Relaxed structures: Sc4AlInN6

In Sc4AlInN6, one N atom in 24 (site 1 of 3) was replaced by C or Si. All runs used one cell of 48 atoms, in which the atoms and the lattice relaxed.

C substituting for N (site 1 of 3) in Sc4AlInN6 (C2), 1 in 24, spin-polarized, relaxed in PBE:
48
Lattice="4.606 4.7731 -5.1505 4.5996 -4.784 -5.1664 -6.441 -4.7914 -5.1609" pbc="T T T"
Sc 1.839 -3.185 -12.899
N -0.085 -6.345 -11.594
N 2.739 -4.884 -11.61
N 0.084 -3.157 -11.613
N 2.677 -1.57 -11.587
Sc 0.926 -4.792 -10.331
In 3.686 -3.204 -10.319
Al 0.924 -1.593 -10.308
Al 6.439 -1.576 -10.324
Sc 3.686 -0.019 -10.307
N 1.947 -6.342 -9.063
N 4.707 -1.558 -9.052
N 7.358 -0.101 -9.051
N -1.002 -7.927 -9.033
N -0.921 -4.903 -9.045
N 1.763 -3.158 -9.029
N -0.827 -1.567 -9.045
N 1.842 -0.115 -9.047
Sc -0.007 -3.203 -7.751
Sc -0.003 -6.385 -7.746
Sc -2.762 -4.805 -7.727
Sc 2.765 -4.802 -7.747
Sc 5.521 -3.171 -7.744
Sc -2.758 -1.599 -7.739
Sc 2.754 -1.606 -7.729
Sc -0.001 -0.016 -7.74
Sc 5.518 -0.016 -7.742
Sc 2.765 1.597 -7.731
N -1.78 -3.172 -6.474
N 3.79 -3.156 -6.46
N 1.004 1.631 -6.452
N -4.596 -4.904 -6.433
N 0.924 -4.924 -6.441
C 0.83 -1.572 -6.414
N 3.699 -0.114 -6.423
N 3.592 3.221 -6.423
Sc 4.596 -4.777 -5.174
In -3.679 -3.199 -5.163
In 1.832 -3.177 -5.182
Al -0.92 -1.576 -5.164
Al 4.604 -1.581 -5.165
In 4.605 1.588 -5.157
Sc 1.855 0.009 -5.144
N 2.865 -1.546 -3.871
N 0 -0.089 -3.85
N 2.687 1.645 -3.857
N -0.088 -3.171 -3.831
Sc 0.918 -1.594 -2.578

Si substituting for N (site 1 of 3) in Sc4AlInN6 (C2), 1 in 24, spin-polarized, relaxed in PBE:
48
Lattice="4.5859 4.7901 -5.1903 4.6124 -4.8878 -5.2575 -6.4718 -4.8574 -5.2992" pbc="T T T"
Sc 1.82 -3.28 -13.078
N -0.083 -6.514 -11.808
N 2.672 -4.975 -11.791
N 0.035 -3.279 -11.83
N 2.651 -1.654 -11.77
Sc 0.872 -4.919 -10.591
Al -1.851 -6.519 -10.519
In 3.682 -3.213 -10.498
Al 0.917 -1.635 -10.513
Al 6.447 -1.666 -10.437
N -0.96 -5.052 -9.283
N -0.87 -1.642 -9.273
N -1.013 -8.075 -9.247
N 1.919 -6.444 -9.206
N 1.753 -3.233 -9.221
N 4.699 -1.646 -9.172
N 1.819 -0.14 -9.221
N 7.382 -0.23 -9.149
Sc -0.118 -3.379 -8.213
Sc 2.81 -1.671 -7.956
Sc -0.036 0.069 -8.01
Sc 0.013 -6.497 -7.892
Sc -2.799 -4.941 -7.889
Sc 5.522 -3.291 -7.853
Sc -2.758 -1.667 -7.887
Sc 2.735 -4.862 -7.776
Sc 5.504 -0.106 -7.829
Sc 2.751 1.571 -7.843
N -1.809 -3.335 -6.757
N -4.609 -5 -6.592
N 3.819 -3.274 -6.555
N 0.942 1.538 -6.585
N 0.93 -5.138 -6.543
N 3.66 -0.221 -6.484
N 3.554 3.209 -6.487
Si 0.615 -1.808 -6.422
Sc -6.442 -4.878 -5.326
Sc -0.856 -4.743 -5.326
In -3.658 -3.242 -5.331
In 4.564 1.564 -5.286
Sc 1.888 0.07 -5.182
In 1.987 -3.351 -5.137
Al -1.126 -1.206 -5.001
N 2.871 -1.611 -3.87
N 2.666 1.645 -3.929
N -0.066 -0.023 -3.825
N -0.058 -3.335 -3.733
Sc 0.925 -1.667 -2.635
